Relaxed structures: ZnS

In ZnS, every Zn atom was replaced by Mg or Cd. Each began in the structure of ZnS, and the atoms and the lattice relaxed within its symmetry.

ZnS (P3m1), relaxed in PBE (our DFT code):
{"group": "P3m1", "cell": {"a": 3.848, "c": 25.162}, "sites": [["S", "1a", 0, 0, 0.3438], ["S", "1a", 0, 0, 0.7185], ["S", "1a", 0, 0, 0.969], ["S", "1b", "1/3", "2/3", 0.0939], ["S", "1b", "1/3", "2/3", 0.4687], ["S", "1b", "1/3", "2/3", 0.8438], ["S", "1c", "2/3", "1/3", 0.2188], ["S", "1c", "2/3", "1/3", 0.5936], ["Zn", "1a", 0, 0, 0.2501], ["Zn", "1a", 0, 0, 0.6248], ["Zn", "1a", 0, 0, 0.8752], ["Zn", "1b", "1/3", "2/3", 0.0003], ["Zn", "1b", "1/3", "2/3", 0.375], ["Zn", "1b", "1/3", "2/3", 0.7499], ["Zn", "1c", "2/3", "1/3", 0.1252], ["Zn", "1c", "2/3", "1/3", 0.4999]]}

ZnS (P3m1), relaxed in LDA (VASP):
{"group": "P3m1", "cell": {"a": 3.751, "c": 24.537}, "sites": [["S", "1a", 0, 0, 0.3438], ["S", "1a", 0, 0, 0.7184], ["S", "1a", 0, 0, 0.9691], ["S", "1b", "1/3", "2/3", 0.094], ["S", "1b", "1/3", "2/3", 0.4686], ["S", "1b", "1/3", "2/3", 0.8437], ["S", "1c", "2/3", "1/3", 0.2189], ["S", "1c", "2/3", "1/3", 0.5935], ["Zn", "1a", 0, 0, 0.2501], ["Zn", "1a", 0, 0, 0.6247], ["Zn", "1a", 0, 0, 0.8753], ["Zn", "1b", "1/3", "2/3", 0.0004], ["Zn", "1b", "1/3", "2/3", 0.375], ["Zn", "1b", "1/3", "2/3", 0.7498], ["Zn", "1c", "2/3", "1/3", 0.1253], ["Zn", "1c", "2/3", "1/3", 0.4998]]}

MgS (P3m1), relaxed in PBE (our DFT code):
{"group": "P3m1", "cell": {"a": 4.034, "c": 26.244}, "sites": [["Mg", "1a", 0, 0, 0.2497], ["Mg", "1a", 0, 0, 0.6252], ["Mg", "1a", 0, 0, 0.8749], ["Mg", "1b", "1/3", "2/3", 0.3749], ["Mg", "1b", "1/3", "2/3", 0.7504], ["Mg", "1b", "1/3", "2/3", 0.9993], ["Mg", "1c", "2/3", "1/3", 0.1245], ["Mg", "1c", "2/3", "1/3", 0.5001], ["S", "1a", 0, 0, 0.3438], ["S", "1a", 0, 0, 0.7194], ["S", "1a", 0, 0, 0.9687], ["S", "1b", "1/3", "2/3", 0.0934], ["S", "1b", "1/3", "2/3", 0.469], ["S", "1b", "1/3", "2/3", 0.8443], ["S", "1c", "2/3", "1/3", 0.2186], ["S", "1c", "2/3", "1/3", 0.5942]]}

CdS (P3m1), relaxed in PBE (our DFT code):
{"group": "P3m1", "cell": {"a": 4.192, "c": 27.359}, "sites": [["Cd", "1a", 0, 0, 0.2499], ["Cd", "1a", 0, 0, 0.625], ["Cd", "1a", 0, 0, 0.875], ["Cd", "1b", "1/3", "2/3", 0.375], ["Cd", "1b", "1/3", "2/3", 0.7501], ["Cd", "1b", "1/3", "2/3", 0.9999], ["Cd", "1c", "2/3", "1/3", 0.1249], ["Cd", "1c", "2/3", "1/3", 0.5], ["S", "1a", 0, 0, 0.3438], ["S", "1a", 0, 0, 0.7189], ["S", "1a", 0, 0, 0.9689], ["S", "1b", "1/3", "2/3", 0.0937], ["S", "1b", "1/3", "2/3", 0.4688], ["S", "1b", "1/3", "2/3", 0.8439], ["S", "1c", "2/3", "1/3", 0.2188], ["S", "1c", "2/3", "1/3", 0.5938]]}

CdS (P3m1), relaxed in LDA (VASP):
{"group": "P3m1", "cell": {"a": 4.085, "c": 26.667}, "sites": [["Cd", "1a", 0, 0, 0.25], ["Cd", "1a", 0, 0, 0.625], ["Cd", "1a", 0, 0, 0.875], ["Cd", "1b", "1/3", "2/3", 0.375], ["Cd", "1b", "1/3", "2/3", 0.75], ["Cd", "1b", "1/3", "2/3", 0], ["Cd", "1c", "2/3", "1/3", 0.125], ["Cd", "1c", "2/3", "1/3", 0.5], ["S", "1a", 0, 0, 0.3438], ["S", "1a", 0, 0, 0.7188], ["S", "1a", 0, 0, 0.9689], ["S", "1b", "1/3", "2/3", 0.0938], ["S", "1b", "1/3", "2/3", 0.4688], ["S", "1b", "1/3", "2/3", 0.8439], ["S", "1c", "2/3", "1/3", 0.2188], ["S", "1c", "2/3", "1/3", 0.5938]]}

CdS (P3m1), relaxed in PBEsol (SIESTA):
{"group": "P3m1", "cell": {"a": 4.106, "c": 26.785}, "sites": [["Cd", "1a", 0, 0, 0.25], ["Cd", "1a", 0, 0, 0.625], ["Cd", "1a", 0, 0, 0.8749], ["Cd", "1b", "1/3", "2/3", 0.375], ["Cd", "1b", "1/3", "2/3", 0.75], ["Cd", "1b", "1/3", "2/3", 0], ["Cd", "1c", "2/3", "1/3", 0.125], ["Cd", "1c", "2/3", "1/3", 0.5], ["S", "1a", 0, 0, 0.3438], ["S", "1a", 0, 0, 0.7189], ["S", "1a", 0, 0, 0.9688], ["S", "1b", "1/3", "2/3", 0.0938], ["S", "1b", "1/3", "2/3", 0.4688], ["S", "1b", "1/3", "2/3", 0.8438], ["S", "1c", "2/3", "1/3", 0.2188], ["S", "1c", "2/3", "1/3", 0.5939]]}
